Crystal record: Ga4Se3Te3 (C2)

This crystal was built from Sb4Se3Te3 (C2; itself made from Sb2Te3 by substitution) by replacing Sb by Ga.

VASP relaxed the cell in PBEsol, with PBE PAW potentials (Ga_d, Se, Te), a 450 eV cutoff, Gaussian smearing of 0.02 eV. That geometry also served for the hybrid HSE06@PBE (GPAW) and GLLB-SC (GPAW). A copy was also relaxed with the machine-learned potential PET-OMAD-S.

Computing times, on virtual CPUs of a shared server
Method | k-points | One run
PBEsol (VASP) | 4×4×4 | not given
GLLB-SC (GPAW) | 4×4×4 | 60 s on 4 CPUs
HSE06@PBE (GPAW) | 2×2×2 | 50 s on 2 CPUs
PET-OMAD-S | n/a | under 1 s on 1 CPU
One run is the wall time to compute the 10-atom cell from scratch, at fixed geometry with those k-points, plus any analysis of its bands, orbitals and charges, which differs between methods.

An atom moved by 1.8 Å as the cell relaxed, so its bonds may not be those that it was built with. The cell's proportions changed by 40% as it relaxed. Spin-orbit coupling is left out of the properties listed below, though the crystal holds Te.

Property | Method and value
Band gap (eV) | PBEsol gives 0.52, HSE06@PBE gives 1.17, GLLB-SC gives 1.12
Formation energy (eV/atom) | PBEsol gives −0.362, PET-OMAD-S gives −0.372
Volume per atom (Å³) | PBEsol gives 27.72, PET-OMAD-S gives 27.64
Bulk modulus (GPa) | PET-OMAD-S gives 25
Harmonic-mean hole mass (m_e) | PBEsol gives 0.28

In PBEsol the gap is direct; the valence edge is mainly Te p; the conduction edge is mainly Ga s and Te p.

At 0 K, PET-OMAD-S finds no imaginary vibration in a supercell of 80 atoms.

Monoclinic, C2 (No. 5), with a = 12.090 Å, b = 7.059 Å, c = 7.639 Å, β = 121.8°
Se 4c (0.1684, 0.895, 0.013), 2a (0, 0.369, 0)
Ga 4c (0.1906, 0.549, 0.093), 4c (0.1956, 0.448, 0.610)
Te 4c (0.1480, 0.091, 0.498), 2b (0, 0.664, 1/2)